Relaxed structures: Mg6Pd2AlGa

A uniaxial stress strained Mg6Pd2AlGa along [010]. Positive strain is tensile. Indices refer to the conventional cell of the ordered crystal (Pmm2). The atoms and the rest of the lattice relaxed, so that the only stress is the imposed one.

Mg6Pd2AlGa (Pmm2), unstable to distortion according to a learned potential, relaxed in HSE06:
{"group": "Pmm2", "cell": {"a": 4.54, "b": 7.971, "c": 5.319}, "sites": [["Al", "1c", 0.5, 0, 0.0429], ["Ga", "1b", 0, 0.5, 0.9637], ["Mg", "1a", 0, 0, 0.7562], ["Mg", "1d", 0.5, 0.5, 0.2387], ["Mg", "2g", 0, 0.1933, 0.274], ["Mg", "2h", 0.5, 0.3079, 0.7241], ["Pd", "1b", 0, 0.5, 0.492], ["Pd", "1c", 0.5, 0, 0.5103]]}

Mg6Pd2AlGa (Pmm2), unstable to distortion according to a learned potential, relaxed in HSE12s:
{"group": "Pmm2", "cell": {"a": 4.534, "b": 7.964, "c": 5.329}, "sites": [["Al", "1c", 0.5, 0, 0.044], ["Ga", "1b", 0, 0.5, 0.9625], ["Mg", "1a", 0, 0, 0.756], ["Mg", "1d", 0.5, 0.5, 0.2392], ["Mg", "2g", 0, 0.1937, 0.273], ["Mg", "2h", 0.5, 0.3075, 0.7252], ["Pd", "1b", 0, 0.5, 0.4918], ["Pd", "1c", 0.5, 0, 0.5101]]}

Mg6Pd2AlGa (Pmm2), -1% uniaxial strain along [010], relaxed in r2SCAN:
{"group": "Pmm2", "cell": {"a": 4.502, "b": 7.837, "c": 5.364}, "sites": [["Al", "1c", 0.5, 0, 0.042], ["Ga", "1b", 0, 0.5, 0.9649], ["Mg", "1a", 0, 0, 0.754], ["Mg", "1d", 0.5, 0.5, 0.24], ["Mg", "2g", 0, 0.1938, 0.2718], ["Mg", "2h", 0.5, 0.3079, 0.726], ["Pd", "1b", 0, 0.5, 0.4988], ["Pd", "1c", 0.5, 0, 0.5047]]}

Mg6Pd2AlGa (Pmm2), -1% uniaxial strain along [010], relaxed in PBEsol:
{"group": "Pmm2", "cell": {"a": 4.509, "b": 7.846, "c": 5.318}, "sites": [["Al", "1c", 0.5, 0, 0.0414], ["Ga", "1b", 0, 0.5, 0.9653], ["Mg", "1a", 0, 0, 0.7552], ["Mg", "1d", 0.5, 0.5, 0.239], ["Mg", "2g", 0, 0.1936, 0.2746], ["Mg", "2h", 0.5, 0.3081, 0.7232], ["Pd", "1b", 0, 0.5, 0.4972], ["Pd", "1c", 0.5, 0, 0.5064]]}

Mg6Pd2AlGa (Pmm2), -1% uniaxial strain along [010], relaxed in HSE06:
{"group": "Pmm2", "cell": {"a": 4.538, "b": 7.891, "c": 5.339}, "sites": [["Al", "1c", 0.5, 0, 0.0425], ["Ga", "1b", 0, 0.5, 0.9641], ["Mg", "1a", 0, 0, 0.7558], ["Mg", "1d", 0.5, 0.5, 0.2391], ["Mg", "2g", 0, 0.1931, 0.2731], ["Mg", "2h", 0.5, 0.3082, 0.725], ["Pd", "1b", 0, 0.5, 0.4938], ["Pd", "1c", 0.5, 0, 0.5084]]}

Mg6Pd2AlGa (Pmm2), -1% uniaxial strain along [010], relaxed in HSE12s:
{"group": "Pmm2", "cell": {"a": 4.53, "b": 7.884, "c": 5.353}, "sites": [["Al", "1c", 0.5, 0, 0.0437], ["Ga", "1b", 0, 0.5, 0.9627], ["Mg", "1a", 0, 0, 0.7557], ["Mg", "1d", 0.5, 0.5, 0.2395], ["Mg", "2g", 0, 0.1934, 0.2723], ["Mg", "2h", 0.5, 0.3077, 0.726], ["Pd", "1b", 0, 0.5, 0.4938], ["Pd", "1c", 0.5, 0, 0.508]]}

Mg6Pd2AlGa (Pmm2), -0.5% uniaxial strain along [010], relaxed in r2SCAN:
{"group": "Pmm2", "cell": {"a": 4.505, "b": 7.877, "c": 5.347}, "sites": [["Al", "1c", 0.5, 0, 0.0419], ["Ga", "1b", 0, 0.5, 0.9651], ["Mg", "1a", 0, 0, 0.7541], ["Mg", "1d", 0.5, 0.5, 0.2398], ["Mg", "2g", 0, 0.1939, 0.2721], ["Mg", "2h", 0.5, 0.3079, 0.7256], ["Pd", "1b", 0, 0.5, 0.4976], ["Pd", "1c", 0.5, 0, 0.506]]}

Mg6Pd2AlGa (Pmm2), -0.5% uniaxial strain along [010], relaxed in PBEsol:
{"group": "Pmm2", "cell": {"a": 4.51, "b": 7.885, "c": 5.305}, "sites": [["Al", "1c", 0.5, 0, 0.0415], ["Ga", "1b", 0, 0.5, 0.9652], ["Mg", "1a", 0, 0, 0.7554], ["Mg", "1d", 0.5, 0.5, 0.2387], ["Mg", "2g", 0, 0.1937, 0.2749], ["Mg", "2h", 0.5, 0.308, 0.7228], ["Pd", "1b", 0, 0.5, 0.4961], ["Pd", "1c", 0.5, 0, 0.5075]]}

Mg6Pd2AlGa (Pmm2), -0.5% uniaxial strain along [010], relaxed in HSE06:
{"group": "Pmm2", "cell": {"a": 4.539, "b": 7.931, "c": 5.328}, "sites": [["Al", "1c", 0.5, 0, 0.0427], ["Ga", "1b", 0, 0.5, 0.964], ["Mg", "1a", 0, 0, 0.756], ["Mg", "1d", 0.5, 0.5, 0.2389], ["Mg", "2g", 0, 0.1932, 0.2735], ["Mg", "2h", 0.5, 0.3081, 0.7246], ["Pd", "1b", 0, 0.5, 0.4929], ["Pd", "1c", 0.5, 0, 0.5094]]}

Mg6Pd2AlGa (Pmm2), -0.5% uniaxial strain along [010], relaxed in HSE12s:
{"group": "Pmm2", "cell": {"a": 4.532, "b": 7.924, "c": 5.339}, "sites": [["Al", "1c", 0.5, 0, 0.0438], ["Ga", "1b", 0, 0.5, 0.9627], ["Mg", "1a", 0, 0, 0.7558], ["Mg", "1d", 0.5, 0.5, 0.2394], ["Mg", "2g", 0, 0.1936, 0.2726], ["Mg", "2h", 0.5, 0.3076, 0.7256], ["Pd", "1b", 0, 0.5, 0.4927], ["Pd", "1c", 0.5, 0, 0.5091]]}

Mg6Pd2AlGa (Pmm2), +0.5% uniaxial strain along [010], relaxed in r2SCAN:
{"group": "Pmm2", "cell": {"a": 4.508, "b": 7.956, "c": 5.323}, "sites": [["Al", "1c", 0.5, 0, 0.0421], ["Ga", "1b", 0, 0.5, 0.9649], ["Mg", "1a", 0, 0, 0.7545], ["Mg", "1d", 0.5, 0.5, 0.2394], ["Mg", "2g", 0, 0.1941, 0.2729], ["Mg", "2h", 0.5, 0.3077, 0.7248], ["Pd", "1b", 0, 0.5, 0.4957], ["Pd", "1c", 0.5, 0, 0.508]]}

Mg6Pd2AlGa (Pmm2), +0.5% uniaxial strain along [010], relaxed in PBEsol:
{"group": "Pmm2", "cell": {"a": 4.511, "b": 7.965, "c": 5.286}, "sites": [["Al", "1c", 0.5, 0, 0.0419], ["Ga", "1b", 0, 0.5, 0.9648], ["Mg", "1a", 0, 0, 0.7559], ["Mg", "1d", 0.5, 0.5, 0.2382], ["Mg", "2g", 0, 0.194, 0.2757], ["Mg", "2h", 0.5, 0.3078, 0.7221], ["Pd", "1b", 0, 0.5, 0.4943], ["Pd", "1c", 0.5, 0, 0.5094]]}

Mg6Pd2AlGa (Pmm2), +0.5% uniaxial strain along [010], relaxed in HSE06:
{"group": "Pmm2", "cell": {"a": 4.539, "b": 8.01, "c": 5.312}, "sites": [["Al", "1c", 0.5, 0, 0.0432], ["Ga", "1b", 0, 0.5, 0.9634], ["Mg", "1a", 0, 0, 0.7564], ["Mg", "1d", 0.5, 0.5, 0.2385], ["Mg", "2g", 0, 0.1935, 0.2744], ["Mg", "2h", 0.5, 0.3078, 0.7237], ["Pd", "1b", 0, 0.5, 0.4912], ["Pd", "1c", 0.5, 0, 0.5111]]}

Mg6Pd2AlGa (Pmm2), +0.5% uniaxial strain along [010], relaxed in HSE12s:
{"group": "Pmm2", "cell": {"a": 4.534, "b": 8.003, "c": 5.32}, "sites": [["Al", "1c", 0.5, 0, 0.0442], ["Ga", "1b", 0, 0.5, 0.9622], ["Mg", "1a", 0, 0, 0.7562], ["Mg", "1d", 0.5, 0.5, 0.239], ["Mg", "2g", 0, 0.1939, 0.2734], ["Mg", "2h", 0.5, 0.3073, 0.7248], ["Pd", "1b", 0, 0.5, 0.491], ["Pd", "1c", 0.5, 0, 0.511]]}

Mg6Pd2AlGa (Pmm2), +1% uniaxial strain along [010], relaxed in r2SCAN:
{"group": "Pmm2", "cell": {"a": 4.509, "b": 7.995, "c": 5.314}, "sites": [["Al", "1c", 0.5, 0, 0.0422], ["Ga", "1b", 0, 0.5, 0.9648], ["Mg", "1a", 0, 0, 0.7547], ["Mg", "1d", 0.5, 0.5, 0.2392], ["Mg", "2g", 0, 0.1942, 0.2733], ["Mg", "2h", 0.5, 0.3076, 0.7244], ["Pd", "1b", 0, 0.5, 0.4949], ["Pd", "1c", 0.5, 0, 0.5089]]}

Mg6Pd2AlGa (Pmm2), +1% uniaxial strain along [010], relaxed in PBEsol:
{"group": "Pmm2", "cell": {"a": 4.511, "b": 8.004, "c": 5.278}, "sites": [["Al", "1c", 0.5, 0, 0.0421], ["Ga", "1b", 0, 0.5, 0.9646], ["Mg", "1a", 0, 0, 0.756], ["Mg", "1d", 0.5, 0.5, 0.238], ["Mg", "2g", 0, 0.1941, 0.276], ["Mg", "2h", 0.5, 0.3076, 0.7218], ["Pd", "1b", 0, 0.5, 0.4935], ["Pd", "1c", 0.5, 0, 0.5102]]}

Mg6Pd2AlGa (Pmm2), +1% uniaxial strain along [010], relaxed in HSE06:
{"group": "Pmm2", "cell": {"a": 4.539, "b": 8.05, "c": 5.305}, "sites": [["Al", "1c", 0.5, 0, 0.0434], ["Ga", "1b", 0, 0.5, 0.9631], ["Mg", "1a", 0, 0, 0.7566], ["Mg", "1d", 0.5, 0.5, 0.2383], ["Mg", "2g", 0, 0.1936, 0.2748], ["Mg", "2h", 0.5, 0.3077, 0.7233], ["Pd", "1b", 0, 0.5, 0.4905], ["Pd", "1c", 0.5, 0, 0.5119]]}

Mg6Pd2AlGa (Pmm2), +1% uniaxial strain along [010], relaxed in HSE12s:
{"group": "Pmm2", "cell": {"a": 4.534, "b": 8.043, "c": 5.313}, "sites": [["Al", "1c", 0.5, 0, 0.0445], ["Ga", "1b", 0, 0.5, 0.9619], ["Mg", "1a", 0, 0, 0.7563], ["Mg", "1d", 0.5, 0.5, 0.2389], ["Mg", "2g", 0, 0.194, 0.2738], ["Mg", "2h", 0.5, 0.3072, 0.7244], ["Pd", "1b", 0, 0.5, 0.4902], ["Pd", "1c", 0.5, 0, 0.5117]]}

Mg6Pd2AlGa (Pmm2), +1% uniaxial strain along [010], other dimensions held, relaxed in r2SCAN:
{"group": "Pmm2", "cell": {"a": 4.508, "b": 7.995, "c": 5.333}, "sites": [["Al", "1c", 0.5, 0, 0.0425], ["Ga", "1b", 0, 0.5, 0.9644], ["Mg", "1a", 0, 0, 0.7546], ["Mg", "1d", 0.5, 0.5, 0.2393], ["Mg", "2g", 0, 0.1942, 0.2734], ["Mg", "2h", 0.5, 0.3075, 0.7244], ["Pd", "1b", 0, 0.5, 0.4954], ["Pd", "1c", 0.5, 0, 0.5082]]}

Mg6Pd2AlGa (Pmm2), +1% uniaxial strain along [010], other dimensions held, relaxed in PBEsol:
{"group": "Pmm2", "cell": {"a": 4.51, "b": 8.004, "c": 5.295}, "sites": [["Al", "1c", 0.5, 0, 0.0424], ["Ga", "1b", 0, 0.5, 0.9642], ["Mg", "1a", 0, 0, 0.756], ["Mg", "1d", 0.5, 0.5, 0.2381], ["Mg", "2g", 0, 0.1941, 0.2761], ["Mg", "2h", 0.5, 0.3076, 0.7217], ["Pd", "1b", 0, 0.5, 0.494], ["Pd", "1c", 0.5, 0, 0.5097]]}

Mg6Pd2AlGa (Pmm2), +1% uniaxial strain along [010], other dimensions held, relaxed in HSE06:
{"group": "Pmm2", "cell": {"a": 4.539, "b": 8.05, "c": 5.319}, "sites": [["Al", "1c", 0.5, 0, 0.0436], ["Ga", "1b", 0, 0.5, 0.9628], ["Mg", "1a", 0, 0, 0.7565], ["Mg", "1d", 0.5, 0.5, 0.2384], ["Mg", "2g", 0, 0.1936, 0.2749], ["Mg", "2h", 0.5, 0.3076, 0.7233], ["Pd", "1b", 0, 0.5, 0.4908], ["Pd", "1c", 0.5, 0, 0.5115]]}

Mg6Pd2AlGa (Pmm2), +1% uniaxial strain along [010], other dimensions held, relaxed in HSE12s:
{"group": "Pmm2", "cell": {"a": 4.533, "b": 8.043, "c": 5.329}, "sites": [["Al", "1c", 0.5, 0, 0.0447], ["Ga", "1b", 0, 0.5, 0.9617], ["Mg", "1a", 0, 0, 0.7562], ["Mg", "1d", 0.5, 0.5, 0.239], ["Mg", "2g", 0, 0.194, 0.2738], ["Mg", "2h", 0.5, 0.3071, 0.7244], ["Pd", "1b", 0, 0.5, 0.4907], ["Pd", "1c", 0.5, 0, 0.5112]]}
